Relaxed structures: Mo2S2SeTe

In Mo2S2SeTe, one Se atom in 6 was replaced by Br or I. All runs used one cell of 36 atoms, in which the atoms and the lattice relaxed.

Mo2S2SeTe (P-6m2), relaxed in r2SCAN+D3(BJ):
{"group": "P-6m2", "cell": {"a": 3.286, "c": 25.99}, "sites": [["Mo", "1c", "1/3", "2/3", 0], ["Mo", "1d", "1/3", "2/3", 0.5], ["Mo", "2i", "2/3", "1/3", 0.2335], ["S", "2h", "1/3", "2/3", 0.1757], ["S", "2i", "2/3", "1/3", 0.0584], ["Se", "2h", "1/3", "2/3", 0.2979], ["Te", "2i", "2/3", "1/3", 0.4271]]}

Mo2S2SeTe (P-6m2), relaxed in rVV10:
{"group": "P-6m2", "cell": {"a": 3.339, "c": 26.184}, "sites": [["Mo", "1c", "1/3", "2/3", 0], ["Mo", "1d", "1/3", "2/3", 0.5], ["Mo", "2i", "2/3", "1/3", 0.2325], ["S", "2h", "1/3", "2/3", 0.1744], ["S", "2i", "2/3", "1/3", 0.0588], ["Se", "2h", "1/3", "2/3", 0.2977], ["Te", "2i", "2/3", "1/3", 0.4263]]}

Mo2S2SeTe (P-6m2), relaxed in r2SCAN+rVV10:
{"group": "P-6m2", "cell": {"a": 3.29, "c": 26.159}, "sites": [["Mo", "1e", "2/3", "1/3", 0], ["Mo", "1f", "2/3", "1/3", 0.5], ["Mo", "2h", "1/3", "2/3", 0.2335], ["S", "2h", "1/3", "2/3", 0.0581], ["S", "2i", "2/3", "1/3", 0.1759], ["Se", "2i", "2/3", "1/3", 0.2975], ["Te", "2h", "1/3", "2/3", 0.4275]]}

Br substituting for Se in Mo2S2SeTe (P-6m2), 1 in 6, relaxed in r2SCAN+D3(BJ):
{"group": "P31m", "cell": {"a": 5.699, "c": 25.975}, "sites": [["Br", "1a", 0, 0, 0.3012], ["Mo", "1a", 0, 0, 0.5], ["Mo", "1a", 0, 0, 0.9999], ["Mo", "2b", "1/3", "2/3", 0.5], ["Mo", "2b", "1/3", "2/3", 0], ["Mo", "3c", 0, 0.6599, 0.2327], ["Mo", "3c", 0, 0.6667, 0.7665], ["S", "1a", 0, 0, 0.1768], ["S", "1a", 0, 0, 0.8244], ["S", "2b", "1/3", "2/3", 0.1746], ["S", "2b", "1/3", "2/3", 0.8244], ["S", "3c", 0, 0.6666, 0.9416], ["S", "3c", 0, 0.6668, 0.0583], ["Se", "1a", 0, 0, 0.7022], ["Se", "2b", "1/3", "2/3", 0.2979], ["Se", "2b", "1/3", "2/3", 0.7022], ["Te", "3c", 0, 0.6664, 0.4271], ["Te", "3c", 0, 0.6666, 0.5729]]}

Br substituting for Se in Mo2S2SeTe (P-6m2), 1 in 6, relaxed in rVV10:
{"group": "P31m", "cell": {"a": 5.792, "c": 26.182}, "sites": [["Br", "1a", 0, 0, 0.3011], ["Mo", "1a", 0, 0, 0.5001], ["Mo", "1a", 0, 0, 0.9999], ["Mo", "2b", "1/3", "2/3", 0.5001], ["Mo", "2b", "1/3", "2/3", 0.9999], ["Mo", "3c", 0, 0.6592, 0.2317], ["Mo", "3c", 0, "2/3", 0.7675], ["S", "1a", 0, 0, 0.1758], ["S", "1a", 0, 0, 0.8256], ["S", "2b", "1/3", "2/3", 0.1732], ["S", "2b", "1/3", "2/3", 0.8256], ["S", "3c", 0, 0.6666, 0.9411], ["S", "3c", 0, 0.6668, 0.0586], ["Se", "1a", 0, 0, 0.7024], ["Se", "2b", "1/3", "2/3", 0.2977], ["Se", "2b", "1/3", "2/3", 0.7024], ["Te", "3c", 0, 0.6664, 0.4264], ["Te", "3c", 0, 0.6666, 0.5737]]}

Br substituting for Se in Mo2S2SeTe (P-6m2), 1 in 6, relaxed in r2SCAN+rVV10:
{"group": "P31m", "cell": {"a": 5.707, "c": 26.134}, "sites": [["Br", "1a", 0, 0, 0.3009], ["Mo", "1a", 0, 0, 0.5], ["Mo", "1a", 0, 0, 0], ["Mo", "2b", "1/3", "2/3", 0], ["Mo", "2b", "1/3", "2/3", 0.4999], ["Mo", "3c", 0, 0.6599, 0.2328], ["Mo", "3c", 0, 0.6667, 0.7665], ["S", "1a", 0, 0, 0.1772], ["S", "1a", 0, 0, 0.8241], ["S", "2b", "1/3", "2/3", 0.1749], ["S", "2b", "1/3", "2/3", 0.8241], ["S", "3c", 0, 0.6666, 0.9419], ["S", "3c", 0, 0.6668, 0.0581], ["Se", "1a", 0, 0, 0.7024], ["Se", "2b", "1/3", "2/3", 0.2976], ["Se", "2b", "1/3", "2/3", 0.7024], ["Te", "3c", 0, 0.6664, 0.4275], ["Te", "3c", 0, 0.6666, 0.5725]]}

I substituting for Se in Mo2S2SeTe (P-6m2), 1 in 6, spin-polarized, relaxed in r2SCAN+D3(BJ):
{"group": "P31m", "cell": {"a": 5.711, "c": 26.242}, "sites": [["I", "1a", 0, 0, 0.3057], ["Mo", "1a", 0, 0, 0.5037], ["Mo", "1a", 0, 0, 0.9982], ["Mo", "2b", "1/3", "2/3", 0.5038], ["Mo", "2b", "1/3", "2/3", 0.9983], ["Mo", "3c", 0, 0.6579, 0.2288], ["Mo", "3c", 0, 0.6666, 0.7673], ["S", "1a", 0, 0, 0.1742], ["S", "1a", 0, 0, 0.8245], ["S", "2b", "1/3", "2/3", 0.1711], ["S", "2b", "1/3", "2/3", 0.8245], ["S", "3c", 0, 0.6666, 0.9405], ["S", "3c", 0, 0.6669, 0.056], ["Se", "1a", 0, 0, 0.7038], ["Se", "2b", "1/3", "2/3", 0.2931], ["Se", "2b", "1/3", "2/3", 0.7038], ["Te", "3c", 0, 0.6656, 0.4318], ["Te", "3c", 0, 0.6668, 0.5758]]}

I substituting for Se in Mo2S2SeTe (P-6m2), 1 in 6, spin-polarized, relaxed in rVV10:
{"group": "P31m", "cell": {"a": 5.802, "c": 26.429}, "sites": [["I", "1a", 0, 0, 0.3053], ["Mo", "1a", 0, 0, 0.5034], ["Mo", "1a", 0, 0, 0.9983], ["Mo", "2b", "1/3", "2/3", 0.5036], ["Mo", "2b", "1/3", "2/3", 0.9983], ["Mo", "3c", 0, 0.6556, 0.228], ["Mo", "3c", 0, 0.6666, 0.7683], ["S", "1a", 0, 0, 0.1736], ["S", "1a", 0, 0, 0.8258], ["S", "2b", "1/3", "2/3", 0.1698], ["S", "2b", "1/3", "2/3", 0.8258], ["S", "3c", 0, 0.6666, 0.9402], ["S", "3c", 0, 0.6669, 0.0564], ["Se", "1a", 0, 0, 0.7038], ["Se", "2b", "1/3", "2/3", 0.2935], ["Se", "2b", "1/3", "2/3", 0.7038], ["Te", "3c", 0, 0.6655, 0.4307], ["Te", "3c", 0, 0.6668, 0.5764]]}

I substituting for Se in Mo2S2SeTe (P-6m2), 1 in 6, spin-polarized, relaxed in r2SCAN+rVV10:
{"group": "P31m", "cell": {"a": 5.719, "c": 26.407}, "sites": [["I", "1a", 0, 0, 0.3055], ["Mo", "1a", 0, 0, 0.5037], ["Mo", "1a", 0, 0, 0.9982], ["Mo", "2b", "1/3", "2/3", 0.5038], ["Mo", "2b", "1/3", "2/3", 0.9983], ["Mo", "3c", 0, 0.6578, 0.2288], ["Mo", "3c", 0, 0.6666, 0.7673], ["S", "1a", 0, 0, 0.1746], ["S", "1a", 0, 0, 0.8242], ["S", "2b", "1/3", "2/3", 0.1715], ["S", "2b", "1/3", "2/3", 0.8242], ["S", "3c", 0, 0.6666, 0.9408], ["S", "3c", 0, 0.6669, 0.0557], ["Se", "1a", 0, 0, 0.704], ["Se", "2b", "1/3", "2/3", 0.2927], ["Se", "2b", "1/3", "2/3", 0.704], ["Te", "3c", 0, 0.6657, 0.4322], ["Te", "3c", 0, 0.6668, 0.5754]]}
